Relaxed structures: Ni6ZnSn

In Ni6ZnSn, one Ni atom in 18 (site 2 of 2) was replaced by Fe, Co or Ag. All runs used one cell of 24 atoms, in which the atoms and the lattice relaxed.

Ni6ZnSn (P-6m2), spin-polarized, relaxed in HSE06 (doubtful):
{"group": "P-6m2", "cell": {"a": 5.218, "c": 4.179}, "sites": [["Ni", "3j", 0.5089, 0.0178, 0], ["Ni", "3k", 0.3422, 0.1711, 0.5], ["Sn", "1d", "1/3", "2/3", 0.5], ["Zn", "1a", 0, 0, 0]]}

Fe substituting for Ni (site 2 of 2) in Ni6ZnSn (P-6m2), 1 in 18, spin-polarized, relaxed in r2SCAN:
24
Lattice="5.143 0.0303 4.1389 -2.5453 4.4691 4.1389 -2.5962 -4.4967 4.1369" pbc="T T T"
Zn 0.001 0.001 4.138
Ni 2.597 0.074 4.105
Ni -1.348 2.188 4.124
Ni -1.212 -2.306 4.151
Ni -2.567 0.075 4.152
Zn -2.514 4.44 4.183
Ni -1.29 -3.739 6.213
Fe 1.188 -3.683 6.207
Sn -2.598 -1.496 6.207
Ni -0.002 -1.508 6.201
Sn 2.601 -1.407 6.219
Ni -1.329 0.739 6.213
Ni 1.313 0.776 6.192
Ni 3.84 0.814 6.202
Ni -2.56 2.946 6.223
Sn -0.025 2.921 6.197
Zn 0.041 -0.011 8.232
Ni -1.204 -2.293 8.262
Ni 1.24 -2.288 8.257
Ni -2.538 0.044 8.295
Ni -1.31 2.184 8.311
Ni 1.36 2.216 8.277
Ni -0.053 -1.466 10.339
Ni 1.246 0.783 10.353

Fe substituting for Ni (site 2 of 2) in Ni6ZnSn (P-6m2), 1 in 18, spin-polarized, relaxed in PBEsol:
24
Lattice="5.1301 0.022 4.1153 -2.546 4.4538 4.1153 -2.5831 -4.4741 4.1141" pbc="T T T"
Ni -1.212 -2.289 4.123
Zn 0 0.001 4.115
Ni -2.564 0.075 4.127
Ni 2.588 0.073 4.085
Ni -1.346 2.184 4.103
Zn -2.521 4.433 4.153
Ni -1.284 -3.723 6.178
Fe 1.211 -3.681 6.172
Sn -2.581 -1.492 6.172
Ni -0.001 -1.499 6.166
Sn 2.588 -1.422 6.182
Ni -1.32 0.74 6.175
Ni 1.304 0.766 6.159
Ni 3.83 0.796 6.17
Ni -2.556 2.942 6.186
Sn -0.02 2.925 6.163
Ni -1.206 -2.279 8.22
Ni 1.234 -2.28 8.212
Zn 0.031 -0.01 8.192
Ni -2.537 0.052 8.247
Ni 1.353 2.203 8.23
Ni -1.315 2.177 8.26
Ni -0.04 -1.461 10.281
Ni 1.247 0.768 10.293

Co substituting for Ni (site 2 of 2) in Ni6ZnSn (P-6m2), 1 in 18, spin-polarized, relaxed in r2SCAN:
24
Lattice="5.1457 0.0063 4.1365 -2.5674 4.4594 4.1365 -2.5766 -4.4629 4.1345" pbc="T T T"
Zn 0.019 -0.016 0.036
Ni -1.221 -2.277 4.138
Zn 0.001 0.001 4.136
Ni -2.574 0.083 4.139
Ni 2.584 0.083 4.118
Ni -1.358 2.189 4.133
Ni 1.222 -2.277 4.153
Ni -1.263 -3.702 6.209
Co 1.273 -3.709 6.203
Sn -2.585 -1.482 6.203
Ni -0.001 -1.516 6.197
Sn 2.582 -1.456 6.205
Ni -1.314 0.747 6.203
Ni 1.309 0.763 6.195
Ni 3.843 0.772 6.205
Ni -2.572 2.946 6.214
Sn -0.015 2.954 6.203
Ni 2.559 2.987 6.206
Zn 0.024 -0.007 8.235
Ni -1.214 -2.265 8.268
Ni 1.224 -2.279 8.26
Ni -2.558 0.078 8.283
Ni 1.349 2.2 8.272
Ni 1.272 0.758 10.339

Co substituting for Ni (site 2 of 2) in Ni6ZnSn (P-6m2), 1 in 18, spin-polarized, relaxed in PBEsol:
24
Lattice="5.1328 0.0013 4.1096 -2.5653 4.4458 4.1096 -2.5674 -4.4468 4.1093" pbc="T T T"
Zn 0.01 -0.007 0.02
Ni -1.219 -2.265 4.109
Zn 0 0 4.11
Ni 2.576 0.079 4.097
Ni -1.355 2.186 4.106
Ni -1.263 -3.695 6.169
Co 1.275 -3.701 6.164
Sn -2.569 -1.481 6.164
Ni 0.002 -1.505 6.16
Sn 2.571 -1.467 6.165
Ni -1.305 0.747 6.162
Ni 1.3 0.752 6.158
Ni 3.834 0.758 6.166
Ni -2.566 2.944 6.171
Sn -0.009 2.953 6.163
Ni 2.558 2.969 6.163
Ni -1.216 -2.258 8.219
Ni 1.219 -2.272 8.209
Zn 0.011 -0.005 8.199
Ni -2.555 0.079 8.229
Ni 2.562 0.082 8.222
Ni -1.346 2.175 8.232
Ni 1.344 2.189 8.219
Ni 1.276 0.747 10.275

Co substituting for Ni (site 2 of 2) in Ni6ZnSn (P-6m2), 1 in 18, spin-polarized, relaxed in HSE06 (doubtful):
24
Lattice="5.2334 0.0336 4.2173 -2.5876 4.5491 4.2173 -2.6467 -4.5842 4.2183" pbc="T T T"
Ni -0.023 -1.52 2.111
Ni 1.315 0.745 2.082
Ni -1.223 -2.374 4.249
Zn -0.018 0.01 4.218
Ni -2.606 0.058 4.22
Ni 2.616 0.057 4.222
Ni -1.354 2.227 4.215
Zn -2.588 4.52 4.224
Co 1.235 -3.77 6.327
Sn -2.648 -1.528 6.327
Sn 2.628 -1.478 6.337
Ni -1.369 0.774 6.316
Ni 1.304 0.779 6.325
Ni 3.878 0.832 6.337
Sn 0.006 3.012 6.316
Ni 2.587 3.058 6.328
Ni 0.012 -1.512 6.353
Ni 1.259 -2.356 8.435
Ni -1.203 -2.339 8.405
Zn 0.024 0.014 8.429
Ni -2.565 0.052 8.436
Ni 1.412 2.24 8.435
Ni -1.33 2.254 8.43
Ni 1.29 0.812 10.542

Ag substituting for Ni (site 2 of 2) in Ni6ZnSn (P-6m2), 1 in 18, spin-polarized, relaxed in r2SCAN:
24
Lattice="5.1795 0.0277 4.1503 -2.5657 4.4995 4.1503 -2.6147 -4.5289 4.1515" pbc="T T T"
Ni 1.264 0.759 2.086
Ni 1.208 -2.254 4.117
Ni -1.358 2.191 4.14
Ni -1.236 -2.321 4.154
Zn -0.006 0.003 4.151
Ni -2.578 0.079 4.161
Ni 2.555 0.08 4.184
Zn -2.526 4.468 4.202
Sn -2.599 -1.519 6.226
Ni -0.026 -1.476 6.215
Sn 2.603 -1.421 6.241
Ni -1.315 0.748 6.226
Ni -3.806 0.775 6.214
Ni 1.309 0.787 6.229
Ni 3.874 0.792 6.226
Ni 2.605 2.935 6.238
Ni -2.593 2.972 6.222
Sn -0.034 2.954 6.211
Zn 0.047 -0.02 8.25
Ni -1.223 -2.299 8.299
Ni 1.228 -2.255 8.342
Ni -2.614 0.033 8.261
Ni 1.363 2.231 8.301
Ag -1.283 0.739 10.377

Ag substituting for Ni (site 2 of 2) in Ni6ZnSn (P-6m2), 1 in 18, spin-polarized, relaxed in PBEsol:
24
Lattice="5.1636 0.0267 4.1327 -2.5586 4.4852 4.1327 -2.6048 -4.5117 4.1325" pbc="T T T"
Ni 1.26 0.754 2.075
Ni -1.232 -2.308 4.14
Ni 1.207 -2.244 4.103
Zn -0.009 0.005 4.133
Ni -2.571 0.079 4.141
Ni -1.354 2.187 4.125
Ni 2.547 0.077 4.162
Zn -2.522 4.452 4.178
Sn -2.593 -1.511 6.199
Ni -0.023 -1.468 6.19
Sn 2.602 -1.418 6.214
Ni -1.305 0.74 6.203
Ni -3.802 0.77 6.191
Ni 1.304 0.777 6.199
Ni 3.87 0.787 6.195
Sn -0.029 2.941 6.184
Ni 2.596 2.935 6.207
Ni -2.58 2.967 6.199
Ni -2.605 0.037 8.23
Zn 0.047 -0.015 8.22
Ni -1.222 -2.291 8.258
Ni 1.224 -2.247 8.301
Ni 1.355 2.226 8.265
Ag -1.281 0.74 10.332

Ag substituting for Ni (site 2 of 2) in Ni6ZnSn (P-6m2), 1 in 18, spin-polarized, relaxed in HSE06 (doubtful):
24
Lattice="5.2271 0.2201 4.2508 -2.423 4.6369 4.2508 -2.7909 -4.8339 4.234" pbc="T T T"
Ni 1.165 0.829 2.134
Ni -0.118 -1.522 2.17
Zn 0.041 -0.013 4.245
Ni -1.221 2.227 4.237
Ni -1.255 -2.501 4.268
Ni -2.531 -0.041 4.253
Ni 2.637 0.086 4.275
Zn -2.364 4.53 4.317
Ni 1.268 0.879 6.321
Ni 3.889 0.974 6.326
Sn 0.037 3.17 6.336
Ag 1.067 -3.829 6.362
Sn -2.726 -1.639 6.362
Ni -0.127 -1.408 6.356
Sn 2.509 -1.382 6.405
Ni -3.818 0.768 6.385
Ni -1.314 0.797 6.415
Ni 2.662 3.158 6.356
Ni -2.545 -0.122 8.439
Zn 0.131 0.018 8.424
Ni -1.244 -2.481 8.456
Ni 1.278 -2.333 8.536
Ni -1.17 2.326 8.466
Ni 1.469 2.4 8.496
